Relaxed structures from a DFT study of I on C's site in SiC (F-43m)

They can include metastable forms and reference structures, such as a clean host or a free molecule. Learned potentials proposed many of the starting structures, and made any amorphous part.

A periodic cell (C35ISi36, charge +3), relaxed in r2SCAN:
72
Lattice="0 -4.3567 8.7134 8.7134 0 4.3567 -4.3567 8.7134 0" pbc="T T T"
I 1.09 1.088 1.09
C -1.137 3.322 1.087
Si -2.234 4.407 2.189
Si 0.045 6.48 2.179
Si 2.473 -0.292 2.473
Si -0.291 2.475 2.467
C 1.086 -1.133 3.319
C -1.131 1.096 3.319
C 3.319 1.093 3.312
C 1.091 3.317 3.31
C -1.091 5.444 3.28
C 3.264 5.434 3.26
C 1.092 7.612 3.265
Si 2.145 6.48 4.348
Si 0.001 0.01 4.387
Si 4.413 0.001 4.402
Si 2.182 2.19 4.379
Si 6.51 2.185 4.359
Si -0.008 4.392 4.413
Si 4.35 4.352 4.353
Si -2.177 6.492 4.413
C 3.28 -1.086 5.449
C 1.084 1.115 5.433
C 3.272 3.272 5.446
C 5.421 5.46 5.441
C 3.218 7.583 5.448
C 5.464 1.103 5.465
C -1.096 3.272 5.459
C -3.279 5.428 5.464
C 1.099 5.435 5.457
Si -0.004 -2.179 6.509
Si 6.523 0.014 6.539
Si 2.189 0.059 6.487
Si -0.004 2.187 6.541
Si 4.361 2.195 6.537
Si 2.188 4.349 6.545
Si -2.19 4.355 6.523
Si 0.056 6.544 6.501
Si 4.347 6.515 6.538
C 5.459 -1.082 7.62
C 1.087 -1.04 7.571
C -1.091 1.09 7.622
C 3.278 1.097 7.615
C -3.273 3.216 7.582
C 1.088 3.264 7.621
C 5.439 3.278 7.634
C -1.048 5.446 7.576
C 3.264 5.447 7.628
Si 2.467 -1.885 8.419
Si 6.542 -2.173 8.707
Si 0.002 0.028 8.709
Si 4.407 0.045 8.696
Si -2.186 2.15 8.715
Si 2.18 2.177 8.699
Si 0.022 4.356 8.703
Si 4.343 4.357 8.717
Si 6.491 2.196 8.764
C 5.432 -3.261 9.778
C 7.622 -1.087 9.802
C 3.32 -1.046 9.797
C 1.109 1.072 9.79
C 5.454 1.082 9.809
C -1.044 3.217 9.8
C 3.258 3.258 9.795
Si 4.34 2.129 10.848
Si 2.13 4.348 10.835
Si 4.387 -2.177 10.884
Si 2.182 0.014 10.88
Si 6.541 -0.004 10.897
C 7.57 -3.265 11.932
C 5.446 -1.086 11.979
Si 4.061 4.069 12.778

A periodic cell (C35ISi36, charge +1), relaxed in r2SCAN:
72
Lattice="0 -4.3567 8.7134 8.7134 0 4.3567 -4.3567 8.7134 0" pbc="T T T"
I 1.1 1.07 1.104
C -1.14 3.32 1.073
Si -2.222 4.392 2.193
Si 0.029 6.499 2.192
Si 2.536 -0.359 2.539
Si -0.3 2.499 2.479
C 1.067 -1.135 3.322
C -1.131 1.096 3.318
C 3.323 1.11 3.313
C 1.107 3.318 3.31
C -1.09 5.434 3.276
C 3.264 5.43 3.26
C 1.103 7.612 3.265
Si 4.348 4.351 4.35
Si 2.157 6.495 4.343
Si -0.003 0.009 4.374
Si 4.397 -0.013 4.383
Si 2.191 2.199 4.367
Si 6.514 2.189 4.352
Si -0.012 4.376 4.398
Si -2.166 6.511 4.394
C 1.089 1.115 5.43
C 5.424 5.462 5.444
C 3.278 -1.088 5.459
C 5.462 1.098 5.461
C -1.096 3.271 5.466
C 3.273 3.274 5.45
C -3.271 5.432 5.463
C 1.092 5.441 5.452
C 3.219 7.583 5.461
Si -0.007 -2.172 6.515
Si 2.191 0.046 6.5
Si 6.532 0.012 6.546
Si -0.005 2.19 6.543
Si 4.36 2.197 6.539
Si -2.186 4.35 6.536
Si 2.184 4.351 6.544
Si 4.344 6.526 6.546
Si 0.045 6.552 6.516
C 5.464 -1.08 7.621
C 1.073 -1.04 7.569
C -1.092 1.091 7.62
C 3.274 1.104 7.615
C -3.272 3.215 7.581
C 1.09 3.264 7.619
C 5.432 3.277 7.632
C -1.05 5.436 7.577
C 3.262 5.444 7.628
Si 2.474 -1.872 8.401
Si 6.54 -2.17 8.703
Si -0.004 0.021 8.705
Si 4.396 0.037 8.69
Si -2.185 2.163 8.708
Si 2.178 2.181 8.697
Si 0.01 4.349 8.697
Si 4.343 4.357 8.713
Si 6.5 2.205 8.753
C 5.429 -3.263 9.779
C 7.619 -1.085 9.8
C 3.32 -1.046 9.797
C 1.104 1.073 9.797
C 5.449 1.087 9.804
C -1.044 3.216 9.781
C 3.258 3.26 9.787
Si 2.14 4.345 10.847
Si 4.378 -2.169 10.888
Si 2.188 0.004 10.885
Si 6.54 -0.003 10.898
Si 4.335 2.141 10.857
C 7.569 -3.254 11.929
C 5.446 -1.084 11.979
Si 4.036 4.051 12.76

A periodic cell (C35ISi36, charge +2, atomic moments summing to 0.3 μB), relaxed in r2SCAN:
72
Lattice="0 -4.3567 8.7134 8.7134 0 4.3567 -4.3567 8.7134 0" pbc="T T T"
I 1.109 1.056 1.107
C -1.139 3.32 1.079
Si -2.228 4.399 2.19
Si 0.034 6.491 2.186
Si 2.504 -0.325 2.506
Si -0.289 2.48 2.466
C 1.074 -1.134 3.321
C -1.131 1.095 3.317
C 3.321 1.104 3.313
C 1.099 3.317 3.309
C -1.092 5.438 3.279
C 3.264 5.433 3.26
C 1.098 7.612 3.265
Si 2.151 6.488 4.347
Si -0.001 0.01 4.381
Si 4.404 -0.005 4.391
Si 2.186 2.195 4.373
Si 6.512 2.188 4.354
Si -0.009 4.383 4.405
Si 4.35 4.352 4.353
Si -2.171 6.504 4.403
C 1.087 1.115 5.431
C 3.272 3.273 5.448
C 5.423 5.461 5.443
C 3.279 -1.086 5.455
C 5.463 1.1 5.461
C -1.096 3.271 5.462
C -3.275 5.432 5.463
C 1.095 5.439 5.454
C 3.22 7.584 5.455
Si -0.006 -2.174 6.512
Si 6.527 0.014 6.541
Si 2.189 0.053 6.494
Si -0.004 2.188 6.541
Si 4.361 2.196 6.536
Si -2.188 4.355 6.528
Si 2.185 4.351 6.544
Si 0.05 6.547 6.509
Si 4.345 6.521 6.542
C 5.461 -1.08 7.62
C 1.079 -1.039 7.571
C -1.092 1.092 7.62
C 3.277 1.101 7.615
C -3.271 3.217 7.581
C 1.089 3.265 7.62
C 5.435 3.277 7.634
C -1.05 5.441 7.577
C 3.263 5.446 7.628
Si 2.464 -1.884 8.416
Si 6.54 -2.172 8.706
Si -0.003 0.025 8.706
Si 4.401 0.041 8.694
Si -2.186 2.157 8.712
Si 2.178 2.178 8.699
Si 0.015 4.353 8.7
Si 4.343 4.359 8.716
Si 6.497 2.2 8.758
C 5.43 -3.262 9.778
C 7.62 -1.086 9.801
C 3.318 -1.045 9.798
C 1.103 1.073 9.794
C 5.451 1.086 9.806
C -1.045 3.217 9.788
C 3.258 3.259 9.79
Si 2.135 4.348 10.84
Si 4.381 -2.173 10.885
Si 2.183 0.01 10.882
Si 6.54 -0.003 10.896
Si 4.338 2.136 10.853
C 7.57 -3.26 11.93
C 5.445 -1.084 11.978
Si 4.056 4.067 12.776

A periodic cell (C71ISi72, charge +3), relaxed in r2SCAN:
144
Lattice="-8.7134 -6.535 6.535 -8.7134 -6.535 -6.535 8.7134 -6.535 6.535" pbc="T T T"
Si -6.236 -6.836 -4.056
C -7.625 -7.676 -3.216
C -5.395 -5.447 -3.215
Si -10.88 -8.708 -2.183
Si -6.528 -8.774 -2.117
Si -8.71 -6.534 -2.14
Si -4.298 -6.549 -2.118
C -9.807 -11.98 -1.086
C -5.441 -11.982 -1.085
C -11.971 -9.795 -1.097
C -7.631 -9.827 -1.064
C -3.264 -9.803 -1.088
C -9.8 -7.625 -1.085
C -5.442 -7.632 -1.08
C -3.247 -5.441 -1.067
Si -13.036 -13.068 0.003
Si -8.716 -13.058 0.012
Si -10.884 -10.888 -0.003
Si -6.531 -10.903 0.013
Si -2.21 -10.894 0.004
Si -8.715 -8.721 0.009
Si -4.355 -8.719 0.008
Si 0.003 -8.678 0.003
Si -6.536 -6.543 0.011
Si -2.166 -6.531 0.01
Si -4.368 -4.367 0.005
Si -2.234 -2.238 -0.011
C -9.806 -14.157 1.089
C -5.441 -14.157 1.09
C -11.974 -11.982 1.09
C -7.623 -11.981 1.089
C -3.272 -11.982 1.09
I 1.091 -11.983 1.09
C -9.806 -9.806 1.09
C -5.439 -9.806 1.091
C -1.137 -9.752 1.091
C -7.623 -7.633 1.09
C -3.285 -7.603 1.084
C 1.09 -7.616 1.09
C -5.456 -5.446 1.09
C -1.077 -5.446 1.089
C -3.286 -3.29 1.095
C 1.09 -3.277 1.09
C -1.138 -1.141 1.09
Si -10.883 -13.075 2.183
Si -6.532 -13.059 2.167
Si -2.21 -13.068 2.177
Si -13.036 -10.895 2.176
Si -8.715 -10.904 2.167
Si -4.362 -10.889 2.184
Si -10.891 -8.72 2.173
Si -6.531 -8.721 2.171
Si -2.234 -8.655 2.192
Si 2.178 -8.678 2.177
Si -8.71 -6.544 2.17
Si -4.367 -6.526 2.174
Si 0.003 -6.525 2.186
Si -2.166 -4.362 2.169
Si 2.177 -4.368 2.187
Si 0.003 -2.216 2.177
Si -0.295 -10.593 2.479
C -7.631 -14.136 3.244
C -7.614 -9.828 3.244
C -3.247 -5.452 3.246
C -11.971 -14.168 3.277
C -3.264 -14.16 3.268
C -9.806 -11.982 3.265
C -5.44 -11.982 3.265
C -1.138 -11.981 3.32
C -11.982 -9.804 3.268
C -3.275 -9.795 3.277
C 1.093 -9.752 3.319
C -9.804 -7.633 3.261
C -5.446 -7.625 3.266
C -1.091 -7.617 3.276
C 3.267 -7.622 3.269
C 1.089 -5.446 3.276
C -1.087 -3.27 3.268
C 3.271 -3.277 3.276
Si -6.529 -15.189 4.298
Si -8.717 -8.775 4.298
Si -6.536 -6.534 4.321
Si -4.299 -4.345 4.299
Si -10.88 -15.255 4.363
Si -8.715 -13.063 4.351
Si -4.355 -13.064 4.352
Si -10.891 -10.899 4.352
Si -6.531 -10.901 4.351
Si -2.234 -10.88 4.417
Si 2.178 -10.894 4.394
Si -4.366 -8.708 4.364
Si -0.004 -8.654 4.417
Si 4.347 -8.72 4.351
Si -2.178 -6.529 4.363
Si 2.182 -6.527 4.364
Si -0.002 -4.364 4.364
Si 4.359 -4.364 4.363
C -7.625 -16.288 5.396
C -9.799 -14.158 5.446
C -5.442 -14.152 5.44
C -7.623 -11.982 5.439
C -9.804 -9.811 5.44
C -5.446 -9.806 5.447
C 3.266 -9.802 5.449
C -7.621 -7.676 5.396
C -3.269 -7.625 5.447
C 5.438 -7.633 5.439
C -5.395 -5.446 5.395
C -3.285 -11.988 5.469
C 1.091 -11.982 5.456
C -1.091 -9.796 5.455
C 1.098 -7.6 5.471
Si -6.236 -17.128 6.236
Si -9.009 -6.836 6.236
Si -4.298 -15.191 6.524
Si -6.536 -13.061 6.528
Si -2.166 -13.061 6.542
Si -8.71 -10.902 6.528
Si -4.367 -10.898 6.546
Si 0.002 -10.885 6.546
Si -6.536 -8.751 6.537
Si -2.178 -8.708 6.543
Si 2.181 -8.707 6.544
Si 4.351 -6.539 6.532
C -5.395 -16.287 7.624
C -3.247 -14.138 7.632
C -5.457 -11.982 7.625
C -1.076 -11.982 7.625
C -3.247 -9.825 7.619
C 1.089 -9.795 7.625
C -5.395 -7.677 7.626
Si -4.367 -13.065 8.705
Si -2.166 -10.902 8.709
Si 2.177 -10.885 8.704
Si -4.298 -8.773 8.727
Si -0.002 -8.707 8.706
Si 4.359 -8.708 8.707
C -3.286 -11.976 9.781
C 1.09 -11.982 9.795
C -1.086 -9.804 9.801
C 3.271 -9.796 9.795
Si -2.234 -13.083 10.834
Si 0.003 -10.895 10.856
C -1.138 -11.982 11.931

A periodic cell (C71ISi72, charge +1), relaxed in r2SCAN:
144
Lattice="-8.7134 -6.535 6.535 -8.7134 -6.535 -6.535 8.7134 -6.535 6.535" pbc="T T T"
Si -6.201 -6.873 -4.028
C -7.633 -7.679 -3.214
C -5.393 -5.441 -3.216
Si -10.876 -8.709 -2.184
Si -8.715 -6.539 -2.151
Si -6.523 -8.765 -2.126
Si -4.309 -6.553 -2.129
C -9.807 -11.983 -1.081
C -5.439 -11.982 -1.081
C -11.966 -9.796 -1.097
C -7.629 -9.829 -1.068
C -3.268 -9.802 -1.091
C -9.799 -7.626 -1.083
C -5.442 -7.632 -1.071
C -3.251 -5.444 -1.07
Si -8.716 -13.062 0.011
Si -10.886 -10.888 -0.001
Si -6.531 -10.902 0.011
Si -2.202 -10.889 -0.001
Si -8.715 -8.723 0.006
Si -4.356 -8.719 0.009
Si -0.001 -8.688 0
Si -6.537 -6.542 0.008
Si -2.167 -6.528 0.01
Si -4.368 -4.369 0.005
Si -2.224 -2.228 -0.013
C -9.805 -14.157 1.09
C -5.442 -14.158 1.09
C -11.979 -11.983 1.091
C -7.623 -11.982 1.091
C -3.268 -11.982 1.09
I 1.088 -11.984 1.096
C -9.806 -9.807 1.09
C -5.44 -9.807 1.09
C -1.14 -9.751 1.08
C -7.623 -7.634 1.09
C -3.284 -7.603 1.089
C 1.09 -7.62 1.09
C -5.458 -5.447 1.09
C -1.076 -5.447 1.091
C -3.283 -3.291 1.092
C 1.091 -3.274 1.092
C -1.139 -1.142 1.098
Si -8.716 -15.242 2.174
Si -10.884 -13.077 2.182
Si -6.531 -13.062 2.17
Si -2.201 -13.075 2.181
Si -13.045 -10.889 2.182
Si -8.715 -10.902 2.17
Si -4.361 -10.888 2.183
Si -10.891 -8.72 2.172
Si -6.531 -8.722 2.173
Si -2.224 -8.666 2.194
Si 2.182 -8.688 2.181
Si -8.71 -6.542 2.173
Si -4.369 -6.525 2.175
Si 0.002 -6.526 2.187
Si -2.167 -4.366 2.171
Si 2.179 -4.37 2.186
Si -0.002 -2.206 2.181
Si -0.317 -10.572 2.491
C -7.63 -14.138 3.248
C -7.617 -9.827 3.249
C -11.964 -14.169 3.276
C -3.267 -14.162 3.27
C -9.806 -11.98 3.263
C -5.439 -11.984 3.263
C -1.139 -11.986 3.317
C -11.979 -9.802 3.27
C -3.281 -9.796 3.277
C 1.096 -9.751 3.318
C -9.803 -7.634 3.253
C -5.447 -7.626 3.264
C -1.091 -7.612 3.274
C 3.268 -7.62 3.267
C -3.252 -5.451 3.25
C 1.09 -5.447 3.277
C -1.087 -3.276 3.267
C 3.271 -3.284 3.273
Si -6.524 -15.199 4.307
Si -8.722 -8.766 4.308
Si -6.532 -6.538 4.331
Si -4.31 -4.343 4.309
Si -10.876 -15.255 4.364
Si -8.718 -13.063 4.352
Si -4.355 -13.063 4.354
Si -10.89 -10.901 4.355
Si -6.528 -10.902 4.352
Si -2.222 -10.877 4.407
Si 2.182 -10.89 4.382
Si -4.369 -8.709 4.365
Si -0.009 -8.665 4.409
Si 4.343 -8.721 4.352
Si -2.177 -6.528 4.362
Si 2.184 -6.527 4.364
Si -0.005 -4.368 4.365
Si 4.357 -4.367 4.361
C -7.63 -16.287 5.396
C -9.8 -14.155 5.45
C -5.441 -14.147 5.443
C -7.623 -11.982 5.438
C 1.091 -11.982 5.447
C -9.804 -9.818 5.443
C -5.445 -9.811 5.449
C -7.617 -7.677 5.396
C -3.265 -7.627 5.446
C 5.434 -7.634 5.438
C -5.396 -5.45 5.398
C -3.281 -11.986 5.465
C -1.09 -9.796 5.463
C 3.265 -9.804 5.453
C 1.096 -7.602 5.467
Si -6.222 -17.112 6.228
Si -9.026 -6.852 6.226
Si -4.308 -15.201 6.522
Si -6.535 -13.061 6.529
Si -2.164 -13.061 6.54
Si -8.71 -10.904 6.53
Si -4.365 -10.901 6.545
Si 0.004 -10.889 6.542
Si -6.531 -8.742 6.535
Si -2.176 -8.71 6.544
Si 2.181 -8.708 6.541
Si -4.332 -6.54 6.534
Si 4.353 -6.542 6.534
C -5.394 -16.286 7.633
C -3.249 -14.138 7.627
C -5.456 -11.983 7.624
C -1.074 -11.983 7.625
C -3.247 -9.827 7.624
C 1.09 -9.797 7.626
C -5.392 -7.681 7.613
Si -4.366 -13.063 8.707
Si -2.164 -10.905 8.71
Si 2.177 -10.887 8.708
Si -4.309 -8.764 8.729
Si 4.359 -8.71 8.706
C -3.281 -11.979 9.786
C 1.09 -11.982 9.802
C -1.085 -9.805 9.799
C 3.272 -9.796 9.789
Si -2.222 -13.087 10.843
Si -0.002 -10.892 10.866
C -1.138 -11.978 11.934

A periodic cell (C71ISi72, charge +2, atomic moments summing to 0.2 μB), relaxed in r2SCAN:
144
Lattice="-8.7134 -6.535 6.535 -8.7134 -6.535 -6.535 8.7134 -6.535 6.535" pbc="T T T"
Si -6.216 -6.857 -4.039
C -7.629 -7.679 -3.213
C -5.392 -5.445 -3.214
Si -10.877 -8.71 -2.182
Si -6.525 -8.77 -2.121
Si -4.303 -6.552 -2.122
Si -8.712 -6.538 -2.145
C -9.806 -11.983 -1.082
C -5.438 -11.983 -1.082
C -11.967 -9.797 -1.095
C -7.629 -9.829 -1.065
C -3.265 -9.803 -1.088
C -9.798 -7.627 -1.082
C -5.441 -7.633 -1.074
C -3.248 -5.443 -1.067
Si -8.714 -13.061 0.013
Si -10.884 -10.89 -0.001
Si -6.53 -10.904 0.013
Si -2.205 -10.893 0.002
Si -8.714 -8.723 0.009
Si -4.354 -8.72 0.01
Si 0.002 -8.684 0.002
Si -6.535 -6.543 0.011
Si -2.165 -6.531 0.011
Si -4.366 -4.369 0.006
Si -2.227 -2.234 -0.011
C -9.804 -14.158 1.091
C -5.44 -14.159 1.092
C -11.975 -11.984 1.092
C -7.622 -11.983 1.091
C -3.268 -11.983 1.091
I 1.095 -11.993 1.098
C -9.805 -9.808 1.092
C -5.439 -9.808 1.092
C -1.138 -9.752 1.086
C -7.622 -7.634 1.091
C -3.283 -7.604 1.088
C 1.092 -7.62 1.091
C -5.456 -5.447 1.092
C -1.075 -5.449 1.092
C -3.283 -3.292 1.095
C 1.091 -3.277 1.092
C -1.137 -1.143 1.096
Si -10.882 -13.077 2.184
Si -6.53 -13.062 2.17
Si -2.204 -13.073 2.181
Si -13.04 -10.893 2.181
Si -8.714 -10.904 2.17
Si -4.36 -10.89 2.184
Si -10.89 -8.721 2.174
Si -6.53 -8.723 2.174
Si -2.228 -8.663 2.194
Si 2.182 -8.684 2.181
Si -8.709 -6.544 2.173
Si -4.367 -6.527 2.176
Si 0.004 -6.528 2.188
Si -2.165 -4.366 2.172
Si 2.179 -4.371 2.188
Si 0.002 -2.212 2.181
Si -0.306 -10.583 2.487
C -7.629 -14.138 3.247
C -7.614 -9.828 3.248
C -11.966 -14.169 3.278
C -3.264 -14.163 3.271
C -9.805 -11.982 3.265
C -5.439 -11.984 3.265
C -1.137 -11.985 3.32
C -11.979 -9.804 3.271
C -3.277 -9.797 3.278
C 1.096 -9.753 3.32
C -9.803 -7.634 3.258
C -5.445 -7.627 3.266
C -1.09 -7.616 3.276
C 3.269 -7.622 3.269
C -3.249 -5.453 3.25
C 1.091 -5.449 3.278
C -1.086 -3.275 3.269
C 3.272 -3.282 3.275
Si -6.525 -15.195 4.304
Si -8.719 -8.771 4.305
Si -6.532 -6.538 4.327
Si -4.303 -4.345 4.306
Si -10.877 -15.256 4.365
Si -8.715 -13.064 4.352
Si -4.354 -13.065 4.354
Si -10.889 -10.901 4.355
Si -6.529 -10.903 4.353
Si -2.226 -10.88 4.413
Si 2.182 -10.893 4.389
Si -4.366 -8.71 4.365
Si -0.005 -8.662 4.414
Si 4.347 -8.722 4.353
Si -2.176 -6.53 4.364
Si 2.185 -6.529 4.366
Si -0.002 -4.367 4.365
Si 4.359 -4.367 4.363
C -7.626 -16.289 5.397
C -9.799 -14.157 5.449
C -5.44 -14.151 5.442
C -7.622 -11.984 5.44
C -9.803 -9.816 5.443
C -5.445 -9.81 5.449
C -7.617 -7.677 5.398
C -3.266 -7.627 5.447
C 5.437 -7.634 5.44
C -5.394 -5.45 5.398
C -3.281 -11.988 5.468
C 1.092 -11.983 5.453
C -1.089 -9.797 5.461
C 3.268 -9.804 5.453
C 1.098 -7.603 5.471
Si -6.227 -17.12 6.232
Si -9.018 -6.847 6.232
Si -4.303 -15.197 6.524
Si -6.534 -13.063 6.53
Si -2.164 -13.062 6.542
Si -8.709 -10.905 6.53
Si -4.365 -10.901 6.546
Si 0.005 -10.888 6.545
Si -6.532 -8.748 6.537
Si -2.177 -8.711 6.545
Si 2.183 -8.709 6.544
Si -4.326 -6.538 6.538
Si 4.353 -6.542 6.534
C -5.393 -16.288 7.63
C -3.247 -14.14 7.631
C -5.455 -11.984 7.625
C -1.074 -11.984 7.627
C -3.246 -9.828 7.622
C 1.091 -9.797 7.627
C -5.392 -7.681 7.62
Si -4.366 -13.065 8.707
Si -2.164 -10.905 8.711
Si 2.178 -10.887 8.708
Si -4.303 -8.77 8.729
Si -0.001 -8.708 8.709
Si 4.36 -8.711 8.708
C -3.282 -11.979 9.785
C 1.091 -11.983 9.8
C -1.085 -9.805 9.8
C 3.273 -9.797 9.793
Si -2.226 -13.086 10.84
Si 0.001 -10.894 10.863
C -1.137 -11.981 11.934

A periodic cell (C35ISi36, charge +3), relaxed in HSE06:
72
Lattice="0 -4.3567 8.7134 8.7134 0 4.3567 -4.3567 8.7134 0" pbc="T T T"
I 1.09 1.088 1.09
C -1.137 3.322 1.087
Si -2.234 4.407 2.189
Si 0.045 6.48 2.179
Si 2.473 -0.292 2.473
Si -0.291 2.475 2.467
C 1.086 -1.133 3.319
C -1.131 1.096 3.319
C 3.319 1.093 3.312
C 1.091 3.317 3.31
C -1.091 5.444 3.28
C 3.264 5.434 3.26
C 1.092 7.612 3.265
Si 2.145 6.48 4.348
Si 0.001 0.01 4.387
Si 4.413 0.001 4.402
Si 2.182 2.19 4.379
Si 6.51 2.185 4.359
Si -0.008 4.392 4.413
Si 4.35 4.352 4.353
Si -2.177 6.492 4.413
C 3.28 -1.086 5.449
C 1.084 1.115 5.433
C 3.272 3.272 5.446
C 5.421 5.46 5.441
C 3.218 7.583 5.448
C 5.464 1.103 5.465
C -1.096 3.272 5.459
C -3.279 5.428 5.464
C 1.099 5.435 5.457
Si -0.004 -2.179 6.509
Si 6.523 0.014 6.539
Si 2.189 0.059 6.487
Si -0.004 2.187 6.541
Si 4.361 2.195 6.537
Si 2.188 4.349 6.545
Si -2.19 4.355 6.523
Si 0.056 6.544 6.501
Si 4.347 6.515 6.538
C 5.459 -1.082 7.62
C 1.087 -1.04 7.571
C -1.091 1.09 7.622
C 3.278 1.097 7.615
C -3.273 3.216 7.582
C 1.088 3.264 7.621
C 5.439 3.278 7.634
C -1.048 5.446 7.576
C 3.264 5.447 7.628
Si 2.467 -1.885 8.419
Si 6.542 -2.173 8.707
Si 0.002 0.028 8.709
Si 4.407 0.045 8.696
Si -2.186 2.15 8.715
Si 2.18 2.177 8.699
Si 0.022 4.356 8.703
Si 4.343 4.357 8.717
Si 6.491 2.196 8.764
C 5.432 -3.261 9.778
C 7.622 -1.087 9.802
C 3.32 -1.046 9.797
C 1.109 1.072 9.79
C 5.454 1.082 9.809
C -1.044 3.217 9.8
C 3.258 3.258 9.795
Si 4.34 2.129 10.848
Si 2.13 4.348 10.835
Si 4.387 -2.177 10.884
Si 2.182 0.014 10.88
Si 6.541 -0.004 10.897
C 7.57 -3.265 11.932
C 5.446 -1.086 11.979
Si 4.061 4.069 12.778

A periodic cell (C35ISi36, charge +2, net moment 1 μB), relaxed in HSE06:
72
Lattice="0 -4.3567 8.7134 8.7134 0 4.3567 -4.3567 8.7134 0" pbc="T T T"
I 1.101 1.07 1.1
C -1.139 3.323 1.081
Si -2.23 4.404 2.19
Si 0.043 6.485 2.183
Si 2.51 -0.331 2.512
Si -0.298 2.491 2.475
C 1.079 -1.136 3.323
C -1.128 1.097 3.319
C 3.323 1.1 3.315
C 1.097 3.32 3.309
C -1.091 5.442 3.277
C 3.263 5.435 3.261
C 1.094 7.614 3.265
Si 2.147 6.487 4.345
Si 0.001 0.009 4.38
Si 4.41 -0.002 4.399
Si 2.186 2.196 4.371
Si 6.513 2.188 4.356
Si -0.01 4.388 4.406
Si 4.349 4.352 4.35
Si -2.175 6.496 4.409
C 1.085 1.118 5.429
C 3.272 3.273 5.447
C 5.42 5.463 5.441
C 3.277 -1.086 5.451
C 5.467 1.104 5.469
C -1.096 3.272 5.46
C -3.279 5.425 5.466
C 1.096 5.438 5.457
C 3.218 7.583 5.453
Si -0.006 -2.177 6.513
Si 6.53 0.013 6.545
Si 2.188 0.055 6.49
Si -0.005 2.189 6.542
Si 4.359 2.197 6.539
Si 2.187 4.349 6.546
Si -2.189 4.35 6.53
Si 0.05 6.549 6.506
Si 4.345 6.523 6.542
C 5.46 -1.081 7.62
C 1.08 -1.039 7.568
C -1.091 1.091 7.621
C 3.276 1.099 7.614
C -3.274 3.214 7.583
C 1.088 3.265 7.62
C 5.438 3.278 7.632
C -1.051 5.442 7.575
C 3.264 5.447 7.628
Si 2.473 -1.874 8.406
Si 6.54 -2.17 8.704
Si 0 0.023 8.706
Si 4.403 0.042 8.694
Si -2.185 2.156 8.712
Si 2.18 2.179 8.697
Si 0.012 4.353 8.699
Si 4.341 4.355 8.713
Si 6.495 2.2 8.759
C 5.428 -3.261 9.775
C 7.622 -1.086 9.801
C 3.321 -1.046 9.796
C 1.11 1.069 9.79
C 5.453 1.083 9.808
C -1.043 3.214 9.793
C 3.257 3.259 9.793
Si 2.131 4.348 10.839
Si 4.382 -2.175 10.886
Si 2.187 0.008 10.882
Si 6.542 -0.005 10.899
Si 4.338 2.134 10.851
C 7.568 -3.261 11.93
C 5.446 -1.086 11.979
Si 4.045 4.057 12.765

A periodic cell (C35ISi36, charge +1), relaxed in HSE06:
72
Lattice="0 -4.3567 8.7134 8.7134 0 4.3567 -4.3567 8.7134 0" pbc="T T T"
I 1.105 1.067 1.105
C -1.14 3.322 1.075
Si -2.225 4.397 2.192
Si 0.036 6.492 2.19
Si 2.544 -0.365 2.547
Si -0.303 2.504 2.481
C 1.071 -1.137 3.324
C -1.128 1.099 3.319
C 3.325 1.108 3.316
C 1.104 3.32 3.31
C -1.092 5.436 3.277
C 3.264 5.432 3.26
C 1.099 7.614 3.265
Si 4.348 4.351 4.349
Si 2.151 6.493 4.342
Si -0.001 0.008 4.374
Si 4.404 -0.008 4.391
Si 2.19 2.2 4.365
Si 6.515 2.19 4.353
Si -0.012 4.381 4.4
Si -2.17 6.504 4.402
C 1.087 1.118 5.428
C 3.272 3.275 5.449
C 5.422 5.464 5.442
C 3.276 -1.087 5.457
C 5.467 1.102 5.468
C -1.095 3.271 5.464
C -3.277 5.425 5.466
C 1.094 5.44 5.455
C 3.218 7.582 5.457
Si -0.007 -2.174 6.516
Si 2.19 0.049 6.496
Si 6.535 0.011 6.547
Si -0.006 2.19 6.543
Si 4.359 2.199 6.54
Si -2.187 4.349 6.536
Si 2.186 4.349 6.546
Si 4.344 6.529 6.546
Si 0.045 6.553 6.512
C 5.463 -1.08 7.62
C 1.074 -1.039 7.566
C -1.092 1.09 7.62
C 3.275 1.102 7.614
C -3.275 3.213 7.582
C 1.088 3.265 7.62
C 5.434 3.278 7.631
C -1.051 5.44 7.575
C 3.263 5.446 7.628
Si 2.477 -1.866 8.395
Si 6.54 -2.168 8.703
Si -0.003 0.019 8.704
Si 4.399 0.039 8.689
Si -2.184 2.163 8.709
Si 2.179 2.181 8.695
Si 0.005 4.349 8.696
Si 4.341 4.354 8.712
Si 6.499 2.205 8.754
C 5.426 -3.262 9.775
C 7.621 -1.086 9.8
C 3.321 -1.045 9.794
C 1.108 1.069 9.792
C 5.452 1.086 9.805
C -1.043 3.213 9.786
C 3.256 3.26 9.789
Si 2.134 4.346 10.844
Si 4.377 -2.171 10.889
Si 2.189 0.003 10.884
Si 6.542 -0.005 10.899
Si 4.335 2.138 10.854
C 7.566 -3.257 11.928
C 5.446 -1.085 11.979
Si 4.033 4.049 12.756
